MoPdTe4 (P21/c)

MoPdTe4 was modelled from PdSe2 (Pa-3) by replacing 50% of the Pd by Mo in an ordered pattern, then replacing Se by Te.

Method
Our DFT code relaxed the cell in r2SCAN, with our DFT code's soft PAW datasets, plane waves to 500 eV, Gaussian smearing of 0.1 eV. A copy was also relaxed with the hybrid HSE06 (our DFT code), PBEsol (our DFT code) and the machine-learned potential SevenNet-0.

Computing times, on virtual CPUs of a shared AMD EPYC server
Method | k-points | One run
r2SCAN (our DFT code) | 5×5×5 | 1.7 min on 1 CPU
r2SCAN (VASP) | 5×5×5 | not given
PBEsol (our DFT code) | 5×5×5 | 64 s on 1 CPU
LAK (VASP) | 5×5×5 | not given
mBEEF (VASP) | 5×5×5 | not given
HSE06 (our DFT code) | 5×5×5 | 1.9 min on 8 CPUs
SevenNet-0 | n/a | under 1 s on 1 CPU
One run is the wall time to compute the 12-atom cell from scratch, at fixed geometry with those k-points, plus any analysis of its bands, orbitals and charges, which differs between methods.

HSE06 tends to make a metal's bands too wide and its moments too large, so a GGA is often nearer to measurement. The density of states is a broadened average over interpolated bands, and can be 20% or more from the value at the Fermi level itself.

Structure
The crystal is monoclinic (P21/c). Its primitive cell in extended XYZ format, in Å:
12
Lattice="6.6734 0.02 0 0.0204 6.6 0 0 0 6.6621" pbc="T T T"
Te 2.543 2.427 2.501
Te 4.151 4.193 4.161
Te 0.814 4.183 5.832
Te 5.88 2.437 0.83
Te 5.773 0.798 4.213
Te 0.92 5.822 2.449
Te 4.257 5.832 0.882
Te 2.437 0.788 5.78
Mo 0 0 0
Mo 3.337 0.01 3.331
Pd 3.347 3.31 0
Pd 0.01 3.3 3.331

Stability
At 0 K, PBEsol finds no imaginary vibration at the zone centre.

Properties
Property | r2SCAN | HSE06 | PBEsol | SevenNet-0
Formation energy (eV/atom) | −0.185 | −0.217 | −0.196 | −0.201
Volume per atom (Å³) | 24.45 | 23.78 | 23.53 | 24.89
Bulk modulus (GPa) | 87 | n/a | 97 | 66
Density of states within 0.4 eV of E_F (states/eV per atom) | 0.60 | 0.45 | 0.61 | n/a
Shear modulus (GPa) | 49 | n/a | 50 | 18
Debye temperature from elasticity (K) | 280 | n/a | 283 | 171
Highest phonon at Γ (cm⁻¹) | n/a | 216 | 218 | 138

It has no band gap in r2SCAN, and the states at the Fermi level are mainly Mo d and Te p. It has none in HSE06 either.